Relaxed structures: Pt7Ni

In Pt7Ni, one Ni atom in 4 was replaced by Fe, Co or Ag. All runs used one cell of 32 atoms, in which the atoms and the lattice relaxed.

Pt7Ni (Fm-3m), spin-polarized, relaxed in r2SCAN:
{"group": "Fm-3m", "cell": {"a": 7.801}, "sites": [["Ni", "4a", 0, 0, 0], ["Pt", "4b", 0, 0, 0.5], ["Pt", "24d", 0, 0.25, 0.25]]}

Pt7Ni (Fm-3m), spin-polarized, relaxed in r2SCAN+rVV10:
{"group": "Fm-3m", "cell": {"a": 7.771}, "sites": [["Ni", "4a", 0, 0, 0], ["Pt", "4b", 0, 0, 0.5], ["Pt", "24d", 0, 0.25, 0.25]]}

Fe substituting for Ni in Pt7Ni (Fm-3m), 1 in 4, spin-polarized, relaxed in r2SCAN:
{"group": "Pm-3m", "cell": {"a": 7.809}, "sites": [["Fe", "1a", 0, 0, 0], ["Ni", "3c", 0, 0.5, 0.5], ["Pt", "1b", 0.5, 0.5, 0.5], ["Pt", "3d", 0, 0, 0.5], ["Pt", "12i", 0, 0.2494, 0.2494], ["Pt", "12j", 0.2498, 0.2498, 0.5]]}

Fe substituting for Ni in Pt7Ni (Fm-3m), 1 in 4, spin-polarized, relaxed in PBEsol:
{"group": "Pm-3m", "cell": {"a": 7.758}, "sites": [["Fe", "1a", 0, 0, 0], ["Ni", "3c", 0, 0.5, 0.5], ["Pt", "1b", 0.5, 0.5, 0.5], ["Pt", "3d", 0, 0, 0.5], ["Pt", "12i", 0, 0.2496, 0.2496], ["Pt", "12j", 0.2498, 0.2498, 0.5]]}

Fe substituting for Ni in Pt7Ni (Fm-3m), 1 in 4, spin-polarized, relaxed in r2SCAN+rVV10:
{"group": "Pm-3m", "cell": {"a": 7.779}, "sites": [["Fe", "1a", 0, 0, 0], ["Ni", "3c", 0, 0.5, 0.5], ["Pt", "1b", 0.5, 0.5, 0.5], ["Pt", "3d", 0, 0, 0.5], ["Pt", "12i", 0, 0.2494, 0.2494], ["Pt", "12j", 0.2498, 0.2498, 0.5]]}

Fe substituting for Ni in Pt7Ni (Fm-3m), 1 in 4, spin-polarized, relaxed in HSE06 (doubtful):
{"group": "Pm-3m", "cell": {"a": 7.812}, "sites": [["Fe", "1a", 0, 0, 0], ["Ni", "3c", 0, 0.5, 0.5], ["Pt", "1b", 0.5, 0.5, 0.5], ["Pt", "3d", 0, 0, 0.5], ["Pt", "12i", 0, 0.2486, 0.2486], ["Pt", "12j", 0.2499, 0.2499, 0.5]]}

Co substituting for Ni in Pt7Ni (Fm-3m), 1 in 4, spin-polarized, relaxed in r2SCAN:
{"group": "Pm-3m", "cell": {"a": 7.806}, "sites": [["Co", "1a", 0, 0, 0], ["Ni", "3c", 0, 0.5, 0.5], ["Pt", "1b", 0.5, 0.5, 0.5], ["Pt", "3d", 0, 0, 0.5], ["Pt", "12i", 0, 0.2495, 0.2495], ["Pt", "12j", 0.2497, 0.2497, 0.5]]}

Co substituting for Ni in Pt7Ni (Fm-3m), 1 in 4, spin-polarized, relaxed in PBEsol:
{"group": "Pm-3m", "cell": {"a": 7.754}, "sites": [["Co", "1a", 0, 0, 0], ["Ni", "3c", 0, 0.5, 0.5], ["Pt", "1b", 0.5, 0.5, 0.5], ["Pt", "3d", 0, 0, 0.5], ["Pt", "12i", 0, 0.2495, 0.2495], ["Pt", "12j", 0.2499, 0.2499, 0.5]]}

Co substituting for Ni in Pt7Ni (Fm-3m), 1 in 4, spin-polarized, relaxed in r2SCAN+rVV10:
{"group": "Pm-3m", "cell": {"a": 7.775}, "sites": [["Co", "1a", 0, 0, 0], ["Ni", "3c", 0, 0.5, 0.5], ["Pt", "1b", 0.5, 0.5, 0.5], ["Pt", "3d", 0, 0, 0.5], ["Pt", "12i", 0, 0.2495, 0.2495], ["Pt", "12j", 0.2497, 0.2497, 0.5]]}

Co substituting for Ni in Pt7Ni (Fm-3m), 1 in 4, spin-polarized, relaxed in HSE06 (doubtful):
{"group": "Pm-3m", "cell": {"a": 7.811}, "sites": [["Co", "1a", 0, 0, 0], ["Ni", "3c", 0, 0.5, 0.5], ["Pt", "1b", 0.5, 0.5, 0.5], ["Pt", "3d", 0, 0, 0.5], ["Pt", "12i", 0, 0.2494, 0.2494], ["Pt", "12j", 0.2499, 0.2499, 0.5]]}

Ag substituting for Ni in Pt7Ni (Fm-3m), 1 in 4, spin-polarized, relaxed in r2SCAN (doubtful):
{"group": "Pm-3m", "cell": {"a": 7.828}, "sites": [["Ag", "1a", 0, 0, 0], ["Ni", "3c", 0, 0.5, 0.5], ["Pt", "1b", 0.5, 0.5, 0.5], ["Pt", "3d", 0, 0, 0.5], ["Pt", "12i", 0, 0.2549, 0.2549], ["Pt", "12j", 0.2509, 0.2509, 0.5]]}

Ag substituting for Ni in Pt7Ni (Fm-3m), 1 in 4, spin-polarized, relaxed in PBEsol:
{"group": "Pm-3m", "cell": {"a": 7.778}, "sites": [["Ag", "1a", 0, 0, 0], ["Ni", "3c", 0, 0.5, 0.5], ["Pt", "1b", 0.5, 0.5, 0.5], ["Pt", "3d", 0, 0, 0.5], ["Pt", "12i", 0, 0.2544, 0.2544], ["Pt", "12j", 0.2508, 0.2508, 0.5]]}

Ag substituting for Ni in Pt7Ni (Fm-3m), 1 in 4, spin-polarized, relaxed in r2SCAN+rVV10:
{"group": "Pm-3m", "cell": {"a": 7.797}, "sites": [["Ag", "1a", 0, 0, 0], ["Ni", "3c", 0, 0.5, 0.5], ["Pt", "1b", 0.5, 0.5, 0.5], ["Pt", "3d", 0, 0, 0.5], ["Pt", "12i", 0, 0.2547, 0.2547], ["Pt", "12j", 0.2509, 0.2509, 0.5]]}

Ag substituting for Ni in Pt7Ni (Fm-3m), 1 in 4, spin-polarized, relaxed in HSE06 (doubtful):
{"group": "Pm-3m", "cell": {"a": 7.825}, "sites": [["Ag", "1a", 0, 0, 0], ["Ni", "3c", 0, 0.5, 0.5], ["Pt", "1b", 0.5, 0.5, 0.5], ["Pt", "3d", 0, 0, 0.5], ["Pt", "12i", 0, 0.254, 0.254], ["Pt", "12j", 0.2506, 0.2506, 0.5]]}
